Computed properties of HgZnS2 (P4/mmm)

The starting structure is that of MgCdS2 (P4/mmm), with Mg replaced by Zn and Cd replaced by Hg.

VASP relaxed the cell in PBEsol, with PBE PAW potentials (S, Zn, Hg), a 450 eV cutoff, Gaussian smearing of 0.1 eV. A copy was also relaxed with the machine-learned potential PET-OMAD-S.

Computing times, on virtual CPUs of a shared server
Method | k-points | One run
PBEsol (VASP) | 11×11×8 | 2 min on 1 CPU
r2SCAN (VASP) | 11×11×8 | 18 min on 1 CPU
PET-OMAD-S | n/a | under 1 s on 1 CPU
One run is the wall time to compute the 4-atom cell from scratch, at fixed geometry with those k-points, plus any analysis of its bands, orbitals and charges, which differs between methods.

A machine-learned potential finds that this structure, once disturbed, distorts and gains at least 170 meV per atom. The density of states is a broadened average over interpolated bands, and can be 20% or more from the value at the Fermi level itself. The formation energy's elemental references include the S8 molecule. The Fermi velocity is from interpolated bands, which at times puts it 10 to 20% too low.

data_HgZnS2
_symmetry_space_group_name_H-M 'P4/mmm'
_symmetry_Int_Tables_number 123
_cell_length_a 3.737
_cell_length_b 3.737
_cell_length_c 5.255
_cell_angle_alpha 90
_cell_angle_beta 90
_cell_angle_gamma 90
loop_
_atom_site_label
_atom_site_fract_x
_atom_site_fract_y
_atom_site_fract_z
S1 0 0 0.5
S2 0.5 0.5 0
Zn1 0.5 0.5 0.5
Hg1 0 0 0

Property | PBEsol | PET-OMAD-S
Formation energy (eV/atom) | −0.230 | −0.248
Volume per atom (Å³) | 18.35 | 18.17
Bulk modulus (GPa) | n/a | 84
Density of states at E_F (states/eV per atom) | 0.27 | n/a
Mean Fermi velocity (10⁵ m/s) | 6.7 | n/a

It has no band gap in PBEsol, and the states at the Fermi level are mainly S p and Hg d.

At 0 K, PET-OMAD-S finds it unstable, with imaginary vibration at the zone centre (down to 65i cm⁻¹).